Relaxed structures: Ti2PdN

In Ti2PdN, every Ti atom was replaced by V, Zr or Hf. Each began in the structure of Ti2PdN, and the atoms and the lattice relaxed within its symmetry.

Ti2PdN (R3m), relaxed in PBEsol (our DFT code):
{"group": "R3m", "cell": {"a": 2.943, "c": 19.824}, "sites": [["N", "3a", 0, 0, 0.6097], ["Pd", "3a", 0, 0, 0.4419], ["Ti", "3a", 0, 0, 0.0002], ["Ti", "3a", 0, 0, 0.217]]}

Ti2PdN (R3m), relaxed in BLYP (VASP):
{"group": "R3m", "cell": {"a": 3.028, "c": 20.247}, "sites": [["N", "3a", 0, 0, 0.61], ["Pd", "3a", 0, 0, 0.4419], ["Ti", "3a", 0, 0, 0.2174], ["Ti", "3a", 0, 0, 0.9997]]}

Ti2PdN (R3m), relaxed in r2SCAN+rVV10 (VASP):
{"group": "R3m", "cell": {"a": 2.962, "c": 19.938}, "sites": [["N", "3a", 0, 0, 0.39], ["Pd", "3a", 0, 0, 0.5584], ["Ti", "3a", 0, 0, 0.7834], ["Ti", "3a", 0, 0, 0.9993]]}

Ti2PdN (R3m), relaxed in OFR2 (VASP):
{"group": "R3m", "cell": {"a": 2.953, "c": 19.888}, "sites": [["N", "3a", 0, 0, 0.39], ["Pd", "3a", 0, 0, 0.5583], ["Ti", "3a", 0, 0, 0.7834], ["Ti", "3a", 0, 0, 0.9993]]}

Ti2PdN (R3m), relaxed in HSE06 (our DFT code):
{"group": "R3m", "cell": {"a": 2.957, "c": 19.845}, "sites": [["N", "3a", 0, 0, 0.6101], ["Pd", "3a", 0, 0, 0.4417], ["Ti", "3a", 0, 0, 0.0001], ["Ti", "3a", 0, 0, 0.217]]}

V2PdN (R3m), relaxed in PBEsol (our DFT code):
{"group": "R3m", "cell": {"a": 2.847, "c": 19.308}, "sites": [["N", "3a", 0, 0, 0.6088], ["Pd", "3a", 0, 0, 0.4418], ["V", "3a", 0, 0, 0.2202], ["V", "3a", 0, 0, 0.9981]]}

V2PdN (R3m), relaxed in BLYP (VASP):
{"group": "R3m", "cell": {"a": 2.938, "c": 19.706}, "sites": [["N", "3a", 0, 0, 0.3911], ["Pd", "3a", 0, 0, 0.5584], ["V", "3a", 0, 0, 0.0025], ["V", "3a", 0, 0, 0.7791]]}

V2PdN (R3m), relaxed in r2SCAN+rVV10 (VASP):
{"group": "R3m", "cell": {"a": 2.855, "c": 19.45}, "sites": [["N", "3a", 0, 0, 0.3912], ["Pd", "3a", 0, 0, 0.5581], ["V", "3a", 0, 0, 0.0013], ["V", "3a", 0, 0, 0.7805]]}

V2PdN (R3m), relaxed in OFR2 (VASP):
{"group": "R3m", "cell": {"a": 2.852, "c": 19.397}, "sites": [["N", "3a", 0, 0, 0.3912], ["Pd", "3a", 0, 0, 0.5581], ["V", "3a", 0, 0, 0.0013], ["V", "3a", 0, 0, 0.7805]]}

V2PdN (R3m), relaxed in HSE06 (our DFT code):
{"group": "R3m", "cell": {"a": 2.857, "c": 19.217}, "sites": [["N", "3a", 0, 0, 0.391], ["Pd", "3a", 0, 0, 0.5584], ["V", "3a", 0, 0, 0.0027], ["V", "3a", 0, 0, 0.7791]]}

Zr2PdN (R3m), relaxed in PBEsol (our DFT code):
{"group": "R3m", "cell": {"a": 3.197, "c": 20.698}, "sites": [["N", "3a", 0, 0, 0.3896], ["Pd", "3a", 0, 0, 0.5579], ["Zr", "3a", 0, 0, 0.7866], ["Zr", "3a", 0, 0, 0.9969]]}

Zr2PdN (R3m), relaxed in BLYP (VASP):
{"group": "R3m", "cell": {"a": 3.299, "c": 21.017}, "sites": [["N", "3a", 0, 0, 0.611], ["Pd", "3a", 0, 0, 0.442], ["Zr", "3a", 0, 0, 0.0029], ["Zr", "3a", 0, 0, 0.2131]]}

Zr2PdN (R3m), relaxed in r2SCAN+rVV10 (VASP):
{"group": "R3m", "cell": {"a": 3.22, "c": 20.812}, "sites": [["N", "3a", 0, 0, 0.3892], ["Pd", "3a", 0, 0, 0.5583], ["Zr", "3a", 0, 0, 0.7871], ["Zr", "3a", 0, 0, 0.9966]]}

Zr2PdN (R3m), relaxed in OFR2 (VASP):
{"group": "R3m", "cell": {"a": 3.211, "c": 20.741}, "sites": [["N", "3a", 0, 0, 0.6107], ["Pd", "3a", 0, 0, 0.4419], ["Zr", "3a", 0, 0, 0.0034], ["Zr", "3a", 0, 0, 0.2129]]}

Zr2PdN (R3m), relaxed in HSE06 (our DFT code):
{"group": "R3m", "cell": {"a": 3.216, "c": 20.805}, "sites": [["N", "3a", 0, 0, 0.6108], ["Pd", "3a", 0, 0, 0.4419], ["Zr", "3a", 0, 0, 0.0027], ["Zr", "3a", 0, 0, 0.2135]]}

Hf2PdN (R3m), relaxed in PBEsol (our DFT code):
{"group": "R3m", "cell": {"a": 3.152, "c": 20.687}, "sites": [["Hf", "3a", 0, 0, 0.0034], ["Hf", "3a", 0, 0, 0.2133], ["N", "3a", 0, 0, 0.6105], ["Pd", "3a", 0, 0, 0.4417]]}

Hf2PdN (R3m), relaxed in BLYP (VASP):
{"group": "R3m", "cell": {"a": 3.237, "c": 21.063}, "sites": [["Hf", "3a", 0, 0, 0.0031], ["Hf", "3a", 0, 0, 0.2132], ["N", "3a", 0, 0, 0.6111], ["Pd", "3a", 0, 0, 0.4415]]}

Hf2PdN (R3m), relaxed in r2SCAN+rVV10 (VASP):
{"group": "R3m", "cell": {"a": 3.158, "c": 20.747}, "sites": [["Hf", "3a", 0, 0, 0.7869], ["Hf", "3a", 0, 0, 0.9965], ["N", "3a", 0, 0, 0.3891], ["Pd", "3a", 0, 0, 0.5586]]}

Hf2PdN (R3m), relaxed in OFR2 (VASP):
{"group": "R3m", "cell": {"a": 3.153, "c": 20.686}, "sites": [["Hf", "3a", 0, 0, 0.7869], ["Hf", "3a", 0, 0, 0.9964], ["N", "3a", 0, 0, 0.3893], ["Pd", "3a", 0, 0, 0.5585]]}

Hf2PdN (R3m), relaxed in HSE06 (our DFT code):
{"group": "R3m", "cell": {"a": 3.177, "c": 20.821}, "sites": [["Hf", "3a", 0, 0, 0.0031], ["Hf", "3a", 0, 0, 0.2135], ["N", "3a", 0, 0, 0.6107], ["Pd", "3a", 0, 0, 0.4415]]}

Zr2PdN (R3m), held on the lattice of Ti2PdN, relaxed in r2SCAN (our DFT code):
{"group": "R3m", "cell": {"a": 2.966, "c": 19.952}, "sites": [["N", "3a", 0, 0, 0.6098], ["Pd", "3a", 0, 0, 0.4418], ["Zr", "3a", 0, 0, 0.0059], ["Zr", "3a", 0, 0, 0.2114]]}

Zr2PdN (R3m), held on the lattice of Ti2PdN, relaxed in PBEsol (our DFT code):
{"group": "R3m", "cell": {"a": 2.943, "c": 19.824}, "sites": [["N", "3a", 0, 0, 0.3905], ["Pd", "3a", 0, 0, 0.558], ["Zr", "3a", 0, 0, 0.7883], ["Zr", "3a", 0, 0, 0.9942]]}

Zr2PdN (R3m), held on the lattice of Ti2PdN, relaxed in BLYP (VASP):
{"group": "R3m", "cell": {"a": 3.029, "c": 20.247}, "sites": [["N", "3a", 0, 0, 0.6098], ["Pd", "3a", 0, 0, 0.4418], ["Zr", "3a", 0, 0, 0.0055], ["Zr", "3a", 0, 0, 0.2117]]}

Zr2PdN (R3m), held on the lattice of Ti2PdN, relaxed in r2SCAN+rVV10 (VASP):
{"group": "R3m", "cell": {"a": 2.962, "c": 19.936}, "sites": [["N", "3a", 0, 0, 0.3902], ["Pd", "3a", 0, 0, 0.5582], ["Zr", "3a", 0, 0, 0.7886], ["Zr", "3a", 0, 0, 0.9941]]}

Zr2PdN (R3m), held on the lattice of Ti2PdN, relaxed in OFR2 (VASP):
{"group": "R3m", "cell": {"a": 2.953, "c": 19.889}, "sites": [["N", "3a", 0, 0, 0.3903], ["Pd", "3a", 0, 0, 0.5581], ["Zr", "3a", 0, 0, 0.7887], ["Zr", "3a", 0, 0, 0.994]]}

Zr2PdN (R3m), held on the lattice of Ti2PdN, relaxed in HSE06 (our DFT code):
{"group": "R3m", "cell": {"a": 2.957, "c": 19.846}, "sites": [["N", "3a", 0, 0, 0.6099], ["Pd", "3a", 0, 0, 0.4418], ["Zr", "3a", 0, 0, 0.0055], ["Zr", "3a", 0, 0, 0.2117]]}
